Relaxed structures: Ti2MoAlC2

Hydrostatic pressure was applied to Ti2MoAlC2. The atoms and the lattice relaxed at each pressure.

Ti2MoAlC2 (P63mc), relaxed in PBE (Quantum ESPRESSO):
{"group": "P6_3mc", "cell": {"a": 3.051, "c": 18.544}, "sites": [["Al", "2a", 0, 0, 0.2516], ["C", "2b", "1/3", "2/3", 0.0698], ["C", "2b", "1/3", "2/3", 0.4316], ["Mo", "2b", "1/3", "2/3", 0.8695], ["Ti", "2a", 0, 0, 0.4986], ["Ti", "2b", "1/3", "2/3", 0.6289]]}

Ti2MoAlC2 (P63mc), relaxed in RPBE (VASP):
{"group": "P6_3mc", "cell": {"a": 3.07, "c": 18.659}, "sites": [["Al", "2a", 0, 0, 0.252], ["C", "2b", "1/3", "2/3", 0.0697], ["C", "2b", "1/3", "2/3", 0.4312], ["Mo", "2b", "1/3", "2/3", 0.8698], ["Ti", "2a", 0, 0, 0.4985], ["Ti", "2b", "1/3", "2/3", 0.6289]]}

Ti2MoAlC2 (P63mc), at 2.5 GPa, relaxed in PBE (Quantum ESPRESSO):
{"group": "P6_3mc", "cell": {"a": 3.038, "c": 18.46}, "sites": [["Al", "2a", 0, 0, 0.2514], ["C", "2b", "1/3", "2/3", 0.0699], ["C", "2b", "1/3", "2/3", 0.4316], ["Mo", "2b", "1/3", "2/3", 0.869], ["Ti", "2a", 0, 0, 0.4987], ["Ti", "2b", "1/3", "2/3", 0.6294]]}

Ti2MoAlC2 (P63mc), at 2.5 GPa, relaxed in RPBE (VASP):
{"group": "P6_3mc", "cell": {"a": 3.055, "c": 18.57}, "sites": [["Al", "2a", 0, 0, 0.2517], ["C", "2b", "1/3", "2/3", 0.0699], ["C", "2b", "1/3", "2/3", 0.4312], ["Mo", "2b", "1/3", "2/3", 0.8693], ["Ti", "2a", 0, 0, 0.4986], ["Ti", "2b", "1/3", "2/3", 0.6294]]}

Ti2MoAlC2 (P63mc), at 2.5 GPa, relaxed in r2SCAN (VASP):
{"group": "P6_3mc", "cell": {"a": 3.03, "c": 18.446}, "sites": [["Al", "2a", 0, 0, 0.2515], ["C", "2b", "1/3", "2/3", 0.07], ["C", "2b", "1/3", "2/3", 0.4315], ["Mo", "2b", "1/3", "2/3", 0.8686], ["Ti", "2a", 0, 0, 0.4986], ["Ti", "2b", "1/3", "2/3", 0.6298]]}

Ti2MoAlC2 (P63mc), at 5 GPa, relaxed in PBE (Quantum ESPRESSO):
{"group": "P6_3mc", "cell": {"a": 3.025, "c": 18.379}, "sites": [["Al", "2a", 0, 0, 0.2511], ["C", "2b", "1/3", "2/3", 0.07], ["C", "2b", "1/3", "2/3", 0.4316], ["Mo", "2b", "1/3", "2/3", 0.8686], ["Ti", "2a", 0, 0, 0.4988], ["Ti", "2b", "1/3", "2/3", 0.6299]]}

Ti2MoAlC2 (P63mc), at 5 GPa, relaxed in RPBE (VASP):
{"group": "P6_3mc", "cell": {"a": 3.042, "c": 18.485}, "sites": [["Al", "2a", 0, 0, 0.2514], ["C", "2b", "1/3", "2/3", 0.07], ["C", "2b", "1/3", "2/3", 0.4312], ["Mo", "2b", "1/3", "2/3", 0.8688], ["Ti", "2a", 0, 0, 0.4987], ["Ti", "2b", "1/3", "2/3", 0.6299]]}

Ti2MoAlC2 (P63mc), at 5 GPa, relaxed in r2SCAN (VASP):
{"group": "P6_3mc", "cell": {"a": 3.018, "c": 18.372}, "sites": [["Al", "2a", 0, 0, 0.2512], ["C", "2b", "1/3", "2/3", 0.0701], ["C", "2b", "1/3", "2/3", 0.4315], ["Mo", "2b", "1/3", "2/3", 0.8682], ["Ti", "2a", 0, 0, 0.4987], ["Ti", "2b", "1/3", "2/3", 0.6302]]}

Ti2MoAlC2 (P63mc), at 7.5 GPa, relaxed in PBE (Quantum ESPRESSO):
{"group": "P6_3mc", "cell": {"a": 3.013, "c": 18.305}, "sites": [["Al", "2a", 0, 0, 0.2509], ["C", "2b", "1/3", "2/3", 0.0701], ["C", "2b", "1/3", "2/3", 0.4316], ["Mo", "2b", "1/3", "2/3", 0.8682], ["Ti", "2a", 0, 0, 0.4989], ["Ti", "2b", "1/3", "2/3", 0.6303]]}

Ti2MoAlC2 (P63mc), at 7.5 GPa, relaxed in RPBE (VASP):
{"group": "P6_3mc", "cell": {"a": 3.03, "c": 18.407}, "sites": [["Al", "2a", 0, 0, 0.2512], ["C", "2b", "1/3", "2/3", 0.0701], ["C", "2b", "1/3", "2/3", 0.4312], ["Mo", "2b", "1/3", "2/3", 0.8684], ["Ti", "2a", 0, 0, 0.4988], ["Ti", "2b", "1/3", "2/3", 0.6303]]}

Ti2MoAlC2 (P63mc), at 7.5 GPa, relaxed in r2SCAN (VASP):
{"group": "P6_3mc", "cell": {"a": 3.007, "c": 18.302}, "sites": [["Al", "2a", 0, 0, 0.2511], ["C", "2b", "1/3", "2/3", 0.0702], ["C", "2b", "1/3", "2/3", 0.4315], ["Mo", "2b", "1/3", "2/3", 0.8678], ["Ti", "2a", 0, 0, 0.4988], ["Ti", "2b", "1/3", "2/3", 0.6306]]}
